Relaxed structures: Zr4NiGa

Films of Zr4NiGa with (101) faces were cut to different thicknesses. Each has the bulk's composition, and bare surfaces. The in-plane lattice was held at the bulk's, and all atoms relaxed.

The (101) surface of Zr4NiGa (P4/mcc), 4.1 Å film, relaxed in r2SCAN:
12
Lattice="6.6241 0 0 0 8.4905 0 0 0 15.8522" pbc="T T F"
Zr 4.136 0.68 6.668
Ga 3.312 3.393 6.737
Zr 1.1 5.372 6.695
Ni 6.582 7.834 7.081
Zr 4.431 6.01 7.328
Zr 1.032 1.782 7.391
Zr 5.592 3.425 8.461
Zr 2.193 7.688 8.524
Ni 0.042 5.864 8.772
Ga 3.313 1.815 9.115
Zr 2.488 4.528 9.184
Zr 5.524 8.325 9.157

The (101) surface of Zr4NiGa (P4/mcc), 4.1 Å film, relaxed in PBEsol:
12
Lattice="6.5709 0 0 0 8.3896 0 0 0 15.8522" pbc="T T F"
Zr 4.098 0.658 6.676
Ga 3.284 3.356 6.739
Zr 1.089 5.257 6.708
Ni 6.523 7.71 7.064
Zr 4.391 5.943 7.343
Zr 1.011 1.748 7.401
Zr 5.56 3.398 8.451
Zr 2.18 7.592 8.51
Ni 0.048 5.825 8.789
Ga 3.287 1.789 9.113
Zr 5.482 8.278 9.144
Zr 2.473 4.487 9.177

The (101) surface of Zr4NiGa (P4/mcc), 4.1 Å film, relaxed in r2SCAN+rVV10:
12
Lattice="6.6053 0 0 0 8.4623 0 0 0 15.8522" pbc="T T F"
Zr 4.128 0.678 6.669
Ga 3.308 3.383 6.736
Zr 1.108 5.368 6.687
Ni 6.567 7.811 7.085
Zr 4.42 5.99 7.316
Zr 1.026 1.781 7.383
Zr 5.58 3.409 8.469
Zr 2.185 7.663 8.536
Ni 0.038 5.842 8.767
Ga 3.298 1.807 9.116
Zr 2.477 4.512 9.183
Zr 5.497 8.284 9.165

The (101) surface of Zr4NiGa (P4/mcc), 6.1 Å film, relaxed in r2SCAN:
18
Lattice="6.6241 0 0 0 8.4905 0 0 0 17.8952" pbc="T T F"
Zr 4.332 0.809 6.594
Ga 3.324 3.425 6.623
Zr 1.049 5.513 6.71
Ni 6.486 7.772 7.062
Zr 1.068 1.643 7.306
Zr 4.407 6.083 7.393
Zr 5.637 3.454 8.558
Zr 2.276 7.649 8.745
Ga 3.348 1.783 8.948
Ni 0.009 6.028 8.948
Zr 2.276 4.407 9.15
Zr 5.637 0.112 9.337
Zr 4.407 5.974 10.503
Zr 1.068 1.923 10.589
Ni 6.486 4.285 10.833
Zr 1.049 6.543 11.185
Ga 3.324 0.14 11.272
Zr 4.332 2.757 11.301

The (101) surface of Zr4NiGa (P4/mcc), 6.1 Å film, relaxed in PBEsol:
18
Lattice="6.5709 0 0 0 8.3896 0 0 0 17.8952" pbc="T T F"
Zr 4.294 0.764 6.637
Ga 3.304 3.379 6.663
Zr 1.064 5.362 6.743
Ni 6.443 7.644 7.067
Zr 1.04 1.63 7.329
Zr 4.366 6 7.423
Zr 5.604 3.398 8.551
Zr 2.242 7.568 8.708
Ga 3.317 1.762 8.948
Ni 6.57 5.957 8.948
Zr 2.242 4.345 9.187
Zr 5.604 0.126 9.345
Zr 4.366 5.913 10.473
Zr 1.04 1.894 10.566
Ni 6.443 4.269 10.828
Ga 3.304 0.144 11.232
Zr 1.064 6.551 11.152
Zr 4.294 2.759 11.258

The (101) surface of Zr4NiGa (P4/mcc), 6.1 Å film, relaxed in r2SCAN+rVV10:
18
Lattice="6.6053 0 0 0 8.4623 0 0 0 17.8952" pbc="T T F"
Zr 4.318 0.803 6.596
Ga 3.314 3.417 6.627
Zr 1.045 5.484 6.704
Ni 6.477 7.745 7.069
Zr 1.06 1.643 7.303
Zr 4.395 6.064 7.394
Zr 5.619 3.443 8.553
Zr 2.269 7.623 8.741
Ga 3.335 1.777 8.948
Ni 0.012 6.008 8.948
Zr 2.269 4.393 9.154
Zr 5.619 0.111 9.342
Zr 4.395 5.952 10.501
Zr 1.06 1.911 10.592
Ni 6.477 4.271 10.826
Zr 1.045 6.532 11.191
Ga 3.314 0.137 11.268
Zr 4.318 2.751 11.299

The (101) surface of Zr4NiGa (P4/mcc), 8.2 Å film, relaxed in r2SCAN:
24
Lattice="6.6241 0 0 0 8.4905 0 0 0 19.9381" pbc="T T F"
Zr 4.258 0.735 6.58
Ga 3.334 3.385 6.7
Zr 1.043 5.339 6.742
Ni 6.465 7.696 7.027
Zr 1.044 1.632 7.23
Zr 4.455 6.013 7.513
Zr 5.688 3.38 8.52
Zr 2.238 7.656 8.583
Ga 3.328 1.8 8.9
Ni 0.021 5.978 8.95
Zr 5.606 0.067 9.311
Zr 2.267 4.432 9.264
Zr 1.018 1.857 10.628
Zr 4.357 5.983 10.674
Ga 3.296 0.124 11.038
Ni 6.603 4.437 10.988
Zr 4.387 2.759 11.355
Zr 0.936 7.035 11.418
Zr 2.169 4.402 12.425
Zr 5.58 0.292 12.708
Ni 0.159 2.719 12.911
Zr 5.581 5.076 13.196
Ga 3.29 7.029 13.239
Zr 2.366 1.189 13.358

The (101) surface of Zr4NiGa (P4/mcc), 8.2 Å film, relaxed in PBEsol:
24
Lattice="6.5709 0 0 0 8.3896 0 0 0 19.9381" pbc="T T F"
Zr 4.221 0.701 6.629
Ga 3.305 3.342 6.728
Zr 1.031 5.223 6.788
Ni 6.41 7.578 7.045
Zr 1.026 1.601 7.264
Zr 4.392 5.931 7.535
Zr 5.64 3.331 8.527
Zr 2.202 7.566 8.594
Ga 3.297 1.778 8.924
Ni 0.01 5.907 8.972
Zr 5.57 0.066 9.321
Zr 2.245 4.382 9.285
Zr 1.001 1.836 10.617
Zr 4.326 5.909 10.653
Ga 3.274 0.123 11.014
Ni 6.561 4.384 10.966
Zr 4.369 2.725 11.344
Zr 0.931 6.96 11.411
Zr 2.179 4.36 12.403
Zr 5.545 0.301 12.674
Ni 0.16 2.713 12.893
Zr 5.54 5.068 13.15
Ga 3.266 6.949 13.21
Zr 2.35 1.201 13.309

The (101) surface of Zr4NiGa (P4/mcc), 8.2 Å film, relaxed in r2SCAN+rVV10:
24
Lattice="6.6053 0 0 0 8.4623 0 0 0 19.9381" pbc="T T F"
Zr 4.245 0.728 6.581
Ga 3.324 3.374 6.705
Zr 1.041 5.318 6.741
Ni 6.449 7.668 7.033
Zr 1.036 1.628 7.232
Zr 4.44 5.992 7.515
Zr 5.67 3.37 8.522
Zr 2.229 7.629 8.589
Ga 3.318 1.793 8.9
Ni 0.02 5.96 8.954
Zr 5.59 0.067 9.315
Zr 2.26 4.417 9.266
Zr 1.016 1.851 10.623
Zr 4.345 5.963 10.672
Ga 3.287 0.125 11.038
Ni 6.585 4.42 10.984
Zr 4.376 2.751 11.349
Zr 0.935 7.01 11.416
Zr 2.165 4.388 12.423
Zr 5.569 0.29 12.707
Ni 0.156 2.712 12.905
Zr 5.564 5.062 13.197
Ga 3.282 7.006 13.233
Zr 2.36 1.19 13.357
